Relaxed structures: InGa3Sb4

Hydrostatic pressure was applied to InGa3Sb4. The atoms and the lattice relaxed at each pressure.

InGa3Sb4 (R3m), at 2 GPa, relaxed in PBE:
{"group": "R3m", "cell": {"a": 4.407, "c": 43.218}, "sites": [["Ga", "3a", 0, 0, 0.2476], ["Ga", "3a", 0, 0, 0.4999], ["Ga", "3a", 0, 0, 0.7521], ["In", "3a", 0, 0, 0.0006], ["Sb", "3a", 0, 0, 0.0658], ["Sb", "3a", 0, 0, 0.3089], ["Sb", "3a", 0, 0, 0.5614], ["Sb", "3a", 0, 0, 0.8136]]}

InGa3Sb4 (R3m), at 4 GPa, relaxed in PBE:
{"group": "R3m", "cell": {"a": 4.353, "c": 42.729}, "sites": [["Ga", "3a", 0, 0, 0.2475], ["Ga", "3a", 0, 0, 0.4999], ["Ga", "3a", 0, 0, 0.7521], ["In", "3a", 0, 0, 0.0008], ["Sb", "3a", 0, 0, 0.0659], ["Sb", "3a", 0, 0, 0.3087], ["Sb", "3a", 0, 0, 0.5614], ["Sb", "3a", 0, 0, 0.8136]]}

InGa3Sb4 (R3m), at 8 GPa, relaxed in PBE:
{"group": "R3m", "cell": {"a": 4.267, "c": 41.933}, "sites": [["Ga", "3a", 0, 0, 0.2473], ["Ga", "3a", 0, 0, 0.4998], ["Ga", "3a", 0, 0, 0.7522], ["In", "3a", 0, 0, 0.001], ["Sb", "3a", 0, 0, 0.0661], ["Sb", "3a", 0, 0, 0.3085], ["Sb", "3a", 0, 0, 0.5613], ["Sb", "3a", 0, 0, 0.8137]]}
